Relaxed structures: MnCoSb

In MnCoSb, one Sb atom in 8 (site 1 of 2) was replaced by Ga, Pb or Bi. All runs used one cell of 24 atoms, in which the atoms and the lattice relaxed.

MnCoSb (Fm-3m), spin-polarized, relaxed in r2SCAN:
{"group": "Fm-3m", "cell": {"a": 11.673}, "sites": [["Co", "32f", 0.1222, 0.1222, 0.1222], ["Mn", "4a", 0, 0, 0], ["Mn", "4b", 0, 0, 0.5], ["Mn", "24d", 0, 0.25, 0.25], ["Sb", "8c", 0.25, 0.25, 0.25], ["Sb", "24e", 0, 0, 0.2579]]}

MnCoSb (Fm-3m), spin-polarized, relaxed in r2SCAN+rVV10:
{"group": "Fm-3m", "cell": {"a": 11.62}, "sites": [["Co", "32f", 0.1221, 0.1221, 0.1221], ["Mn", "4a", 0, 0, 0], ["Mn", "4b", 0, 0, 0.5], ["Mn", "24d", 0, 0.25, 0.25], ["Sb", "8c", 0.25, 0.25, 0.25], ["Sb", "24e", 0, 0, 0.2589]]}

Ga substituting for Sb (site 1 of 2) in MnCoSb (Fm-3m), 1 in 8, spin-polarized, relaxed in r2SCAN:
{"group": "F-43m", "cell": {"a": 11.591}, "sites": [["Co", "16e", 0.1212, 0.1212, 0.1212], ["Co", "16e", 0.1214, 0.1214, 0.8786], ["Ga", "4d", 0.25, 0.25, 0.75], ["Mn", "4a", 0, 0, 0], ["Mn", "4b", 0, 0, 0.5], ["Mn", "24g", 0.0076, 0.25, 0.75], ["Sb", "4c", 0.25, 0.25, 0.25], ["Sb", "24f", 0, 0, 0.2597]]}

Ga substituting for Sb (site 1 of 2) in MnCoSb (Fm-3m), 1 in 8, spin-polarized, relaxed in PBEsol:
{"group": "F-43m", "cell": {"a": 11.315}, "sites": [["Co", "16e", 0.1198, 0.1198, 0.8802], ["Co", "16e", 0.12, 0.12, 0.12], ["Ga", "4d", 0.25, 0.25, 0.75], ["Mn", "4a", 0, 0, 0], ["Mn", "4b", 0, 0, 0.5], ["Mn", "24g", 0.0074, 0.25, 0.75], ["Sb", "4c", 0.25, 0.25, 0.25], ["Sb", "24f", 0, 0, 0.2707]]}

Pb substituting for Sb (site 1 of 2) in MnCoSb (Fm-3m), 1 in 8, spin-polarized, relaxed in r2SCAN:
{"group": "F-43m", "cell": {"a": 11.695}, "sites": [["Co", "16e", 0.1187, 0.1187, 0.8813], ["Co", "16e", 0.1219, 0.1219, 0.1219], ["Mn", "4a", 0, 0, 0], ["Mn", "4b", 0, 0, 0.5], ["Mn", "24g", 0.0002, 0.25, 0.25], ["Pb", "4d", 0.25, 0.25, 0.75], ["Sb", "4c", 0.25, 0.25, 0.25], ["Sb", "24f", 0, 0, 0.2583]]}

Pb substituting for Sb (site 1 of 2) in MnCoSb (Fm-3m), 1 in 8, spin-polarized, relaxed in PBEsol:
{"group": "F-43m", "cell": {"a": 11.409}, "sites": [["Co", "16e", 0.1172, 0.1172, 0.8828], ["Co", "16e", 0.1206, 0.1206, 0.1206], ["Mn", "4a", 0, 0, 0], ["Mn", "4b", 0, 0, 0.5], ["Mn", "24g", 0.0004, 0.25, 0.25], ["Pb", "4d", 0.25, 0.25, 0.75], ["Sb", "4c", 0.25, 0.25, 0.25], ["Sb", "24f", 0, 0, 0.2695]]}

Bi substituting for Sb (site 1 of 2) in MnCoSb (Fm-3m), 1 in 8, spin-polarized, relaxed in r2SCAN:
{"group": "F-43m", "cell": {"a": 11.716}, "sites": [["Bi", "4d", 0.25, 0.25, 0.75], ["Co", "16e", 0.1199, 0.1199, 0.8801], ["Co", "16e", 0.1224, 0.1224, 0.1224], ["Mn", "4a", 0, 0, 0], ["Mn", "4b", 0, 0, 0.5], ["Mn", "24g", 0.0024, 0.25, 0.25], ["Sb", "4c", 0.25, 0.25, 0.25], ["Sb", "24f", 0, 0, 0.2576]]}

Bi substituting for Sb (site 1 of 2) in MnCoSb (Fm-3m), 1 in 8, spin-polarized, relaxed in PBEsol:
{"group": "F-43m", "cell": {"a": 11.422}, "sites": [["Bi", "4d", 0.25, 0.25, 0.75], ["Co", "16e", 0.1185, 0.1185, 0.8815], ["Co", "16e", 0.121, 0.121, 0.121], ["Mn", "4a", 0, 0, 0], ["Mn", "4b", 0, 0, 0.5], ["Mn", "24g", 0.0024, 0.25, 0.25], ["Sb", "4c", 0.25, 0.25, 0.25], ["Sb", "24f", 0, 0, 0.269]]}

Bi substituting for Sb (site 1 of 2) in MnCoSb (Fm-3m), 1 in 8, spin-polarized, relaxed in r2SCAN+rVV10:
{"group": "F-43m", "cell": {"a": 11.661}, "sites": [["Bi", "4d", 0.25, 0.25, 0.75], ["Co", "16e", 0.1199, 0.1199, 0.8801], ["Co", "16e", 0.1223, 0.1223, 0.1223], ["Mn", "4a", 0, 0, 0], ["Mn", "4b", 0, 0, 0.5], ["Mn", "24g", 0.0023, 0.25, 0.25], ["Sb", "4c", 0.25, 0.25, 0.25], ["Sb", "24f", 0, 0, 0.2587]]}
